Relaxed structures: Ti2VGe2

Films of Ti2VGe2 with (101) faces were cut to different thicknesses. Each has the bulk's composition, and bare surfaces. Indices refer to the conventional cell of the ordered crystal (P4/mbm). The in-plane lattice was held at the bulk's, and all atoms relaxed.

The (101) surface of Ti2VGe2 (P4/mbm), 6.2 Å film, relaxed in r2SCAN:
20
Lattice="6.564 0 0 0 7.4608 0 0 0 18.6719" pbc="T T F"
Ge 2.336 5.795 6.51
Ti 5.255 2.053 6.779
Ge 4.147 7.326 7.202
Ti 1.067 3.909 7.571
V 0.033 6.334 7.567
Ge 1.016 1.281 7.774
Ti 4.443 4.793 8.033
V 3.348 1.936 8.76
Ge 5.761 2.841 9.066
Ti 2.132 6.815 9.1
Ti 5.414 0.229 9.572
Ge 2.479 4.203 9.606
V 0.066 5.109 9.912
Ti 1.161 2.251 10.639
Ge 4.298 5.764 10.898
V 3.315 0.71 11.105
Ti 4.349 3.135 11.101
Ge 0.865 7.179 11.47
Ti 1.973 4.991 11.893
Ge 5.618 1.249 12.162

The (101) surface of Ti2VGe2 (P4/mbm), 6.2 Å film, relaxed in PBEsol:
20
Lattice="6.5404 0 0 0 7.4167 0 0 0 18.6719" pbc="T T F"
Ge 2.337 5.745 6.556
Ti 5.225 2.089 6.797
Ge 4.148 7.295 7.227
Ti 1.039 3.862 7.569
V 0.032 6.28 7.61
Ge 1.004 1.254 7.765
Ti 4.45 4.789 8.09
V 3.328 1.94 8.728
Ge 5.728 2.818 9.089
Ti 2.139 6.786 9.113
Ti 5.409 0.217 9.559
Ge 2.458 4.184 9.583
V 0.058 5.062 9.944
Ti 1.18 2.213 10.582
Ge 4.275 5.749 10.907
V 3.302 0.723 11.062
Ti 4.309 3.14 11.102
Ge 0.878 7.124 11.445
Ti 1.955 4.914 11.875
Ge 5.607 1.257 12.116

The (101) surface of Ti2VGe2 (P4/mbm), 7.7 Å film, relaxed in r2SCAN:
25
Lattice="6.564 0 0 0 7.4608 0 0 0 20.2139" pbc="T T F"
Ge 2.337 5.722 6.484
Ti 5.186 2.115 6.764
Ge 4.124 7.327 7.166
V 6.554 6.39 7.391
Ti 1.013 3.949 7.674
Ge 0.962 1.298 7.756
Ti 4.441 4.769 8.05
V 3.34 2.003 8.603
Ti 2.131 6.785 8.982
Ge 5.741 2.781 9.105
Ti 5.359 0.238 9.498
Ge 2.435 4.179 9.708
V 0 4.973 10.107
Ge 4.128 5.766 10.506
Ti 1.205 2.246 10.716
Ge 0.822 7.164 11.109
Ti 4.433 3.16 11.232
V 3.224 0.482 11.611
Ti 2.123 5.176 12.164
Ge 5.602 1.187 12.458
Ti 5.551 5.996 12.539
V 0.01 3.555 12.823
Ge 2.44 2.618 13.047
Ti 1.378 0.369 13.45
Ge 4.227 4.223 13.73

The (101) surface of Ti2VGe2 (P4/mbm), 7.7 Å film, relaxed in PBEsol:
25
Lattice="6.5404 0 0 0 7.4167 0 0 0 20.2139" pbc="T T F"
Ge 2.318 5.698 6.523
Ti 5.162 2.125 6.782
Ge 4.12 7.29 7.213
V 6.527 6.326 7.45
Ti 1.013 3.903 7.678
Ge 0.961 1.271 7.761
Ti 4.419 4.738 8.076
V 3.324 1.997 8.614
Ti 2.133 6.747 9.007
Ge 5.723 2.765 9.11
Ti 5.346 0.24 9.518
Ge 2.417 4.156 9.704
V 0 4.943 10.107
Ge 4.123 5.73 10.51
Ti 1.195 2.23 10.696
Ge 0.817 7.121 11.104
Ti 4.408 3.139 11.206
V 3.216 0.472 11.6
Ti 2.121 5.148 12.138
Ge 5.579 1.198 12.453
Ti 5.528 5.983 12.536
V 0.013 3.56 12.764
Ge 2.421 2.596 13.001
Ti 1.378 0.345 13.431
Ge 4.223 4.189 13.691

The (101) surface of Ti2VGe2 (P4/mbm), 9.3 Å film, relaxed in r2SCAN:
30
Lattice="6.564 0 0 0 7.4608 0 0 0 21.7559" pbc="T T F"
Ge 2.333 5.778 6.489
Ti 5.159 2.123 6.749
Ge 4.152 7.318 7.176
V 0.008 6.278 7.533
Ti 1.136 3.892 7.619
Ge 0.962 1.245 7.763
Ti 4.395 4.773 8.044
V 3.35 2.001 8.601
Ti 2.166 6.774 9.047
Ge 5.76 2.816 9.051
Ti 5.416 0.237 9.514
Ge 2.442 4.173 9.723
V 0.019 5.058 9.952
Ge 4.17 5.751 10.534
Ti 1.198 2.158 10.559
Ti 4.48 3.227 11.197
Ge 0.888 7.095 11.222
V 3.301 0.327 11.804
Ge 5.724 1.212 12.033
Ti 2.134 5.148 12.242
Ge 2.478 2.569 12.705
Ti 5.448 6.072 12.709
V 0.068 3.384 13.154
Ti 1.113 0.612 13.712
Ge 4.244 4.14 13.993
Ti 4.418 1.493 14.137
V 3.29 6.568 14.223
Ge 0.87 5.528 14.58
Ti 1.877 3.262 15.007
Ge 5.615 7.068 15.267

The (101) surface of Ti2VGe2 (P4/mbm), 9.3 Å film, relaxed in PBEsol:
30
Lattice="6.5404 0 0 0 7.4167 0 0 0 21.7559" pbc="T T F"
Ge 2.315 5.74 6.535
Ti 5.141 2.126 6.781
Ge 4.142 7.279 7.23
Ti 1.115 3.854 7.644
V 0.004 6.233 7.568
Ge 0.966 1.223 7.776
Ti 4.381 4.737 8.078
V 3.337 1.991 8.619
Ge 5.736 2.793 9.077
Ti 2.163 6.734 9.071
Ti 5.414 0.229 9.529
Ge 2.428 4.143 9.73
V 0.019 5.013 9.983
Ge 4.159 5.721 10.535
Ti 1.192 2.139 10.557
Ti 4.462 3.214 11.199
Ge 0.889 7.049 11.221
V 3.289 0.34 11.773
Ge 5.698 1.21 12.026
Ti 2.144 5.124 12.226
Ge 2.465 2.56 12.679
Ti 5.434 6.036 12.684
V 0.066 3.363 13.137
Ti 1.111 0.616 13.678
Ge 4.236 4.13 13.98
Ti 4.385 1.499 14.112
V 3.274 6.537 14.188
Ge 0.871 5.491 14.526
Ti 1.871 3.227 14.975
Ge 5.585 7.03 15.221

The (101) surface of Ti2VGe2 (P4/mbm), 10.8 Å film, relaxed in r2SCAN:
35
Lattice="6.564 0 0 0 7.4608 0 0 0 23.2979" pbc="T T F"
Ge 2.32 5.783 6.484
Ti 5.167 2.114 6.746
Ge 4.15 7.318 7.171
Ti 1.113 3.892 7.591
V 0.007 6.287 7.557
Ge 0.958 1.256 7.766
Ti 4.382 4.759 8.011
V 3.344 1.998 8.604
Ti 2.171 6.792 9.037
Ge 5.761 2.821 9.05
Ti 5.38 0.262 9.531
Ge 2.418 4.165 9.693
V 0.012 5.068 9.921
Ge 4.17 5.738 10.506
Ti 1.198 2.148 10.589
Ti 4.393 3.15 11.151
Ge 0.869 7.094 11.217
V 3.282 0.413 11.649
Ge 5.695 1.192 12.08
Ti 2.171 5.136 12.147
Ti 5.366 6.138 12.709
Ge 2.394 2.548 12.792
V 6.552 3.218 13.377
Ge 4.146 4.121 13.605
Ti 1.184 0.564 13.767
Ge 0.803 5.465 14.247
Ti 4.393 1.494 14.261
V 3.22 6.288 14.694
Ti 2.182 3.527 15.287
Ge 5.606 7.03 15.532
V 6.557 1.999 15.741
Ti 5.451 4.394 15.706
Ge 2.414 0.968 16.126
Ti 1.397 6.173 16.551
Ge 4.244 2.503 16.814

The (101) surface of Ti2VGe2 (P4/mbm), 10.8 Å film, relaxed in PBEsol:
35
Lattice="6.5404 0 0 0 7.4167 0 0 0 23.2979" pbc="T T F"
Ge 2.304 5.738 6.542
Ti 5.147 2.114 6.784
Ge 4.14 7.273 7.234
Ti 1.09 3.848 7.624
V 0.003 6.234 7.603
Ge 0.961 1.225 7.786
Ti 4.369 4.72 8.058
V 3.33 1.983 8.627
Ge 5.737 2.791 9.081
Ti 2.166 6.746 9.077
Ti 5.381 0.241 9.552
Ge 2.402 4.133 9.705
V 0.01 5.013 9.973
Ge 4.158 5.703 10.523
Ti 1.19 2.128 10.593
Ti 4.371 3.134 11.156
Ge 0.869 7.044 11.23
V 3.27 0.41 11.649
Ge 5.672 1.193 12.068
Ti 2.169 5.103 12.142
Ti 5.35 6.109 12.705
Ge 2.382 2.535 12.775
V 6.531 3.224 13.325
Ge 4.138 4.104 13.593
Ti 1.159 0.579 13.746
Ti 4.374 1.491 14.221
Ge 0.804 5.446 14.217
V 3.21 6.254 14.671
Ti 2.172 3.517 15.24
Ge 5.579 7.012 15.512
V 6.537 2.003 15.695
Ti 5.45 4.39 15.674
Ge 2.4 0.964 16.064
Ti 1.394 6.123 16.514
Ge 4.236 2.499 16.756
